Relaxed structures: K3NaTe2O6

In K3NaTe2O6, every Te atom was replaced by Se or W. Each began in the structure of K3NaTe2O6, and the atoms and the lattice relaxed within its symmetry.

K3NaTe2O6 (P-3), relaxed in MS2 (VASP):
{"group": "P-3", "cell": {"a": 6.136, "c": 6.798}, "sites": [["K", "1b", 0, 0, 0.5], ["K", "2d", "1/3", "2/3", 0.6132], ["Na", "1a", 0, 0, 0], ["O", "6g", 0.1067, 0.7395, 0.242], ["Te", "2d", "1/3", "2/3", 0.1145]]}

K3NaSe2O6 (P-3), relaxed in MS2 (VASP):
{"group": "P-3", "cell": {"a": 5.983, "c": 6.708}, "sites": [["K", "1b", 0, 0, 0.5], ["K", "2d", "1/3", "2/3", 0.6395], ["Na", "1a", 0, 0, 0], ["O", "6g", 0.1412, 0.7677, 0.244], ["Se", "2d", "1/3", "2/3", 0.1341]]}

K3NaW2O6 (P-3), relaxed in PBEsol (GPAW):
{"group": "P-3", "cell": {"a": 6.25, "c": 7.159}, "sites": [["K", "1b", 0, 0, 0.5], ["K", "2d", "1/3", "2/3", 0.7622], ["Na", "1a", 0, 0, 0], ["O", "6g", 0.1169, 0.7698, 0.2222], ["W", "2d", "1/3", "2/3", 0.2449]]}

K3NaW2O6 (P-3), relaxed in MS2 (VASP):
{"group": "P-3", "cell": {"a": 6.271, "c": 7.219}, "sites": [["K", "1b", 0, 0, 0.5], ["K", "2d", "1/3", "2/3", 0.7636], ["Na", "1a", 0, 0, 0], ["O", "6g", 0.1198, 0.7745, 0.2188], ["W", "2d", "1/3", "2/3", 0.2427]]}
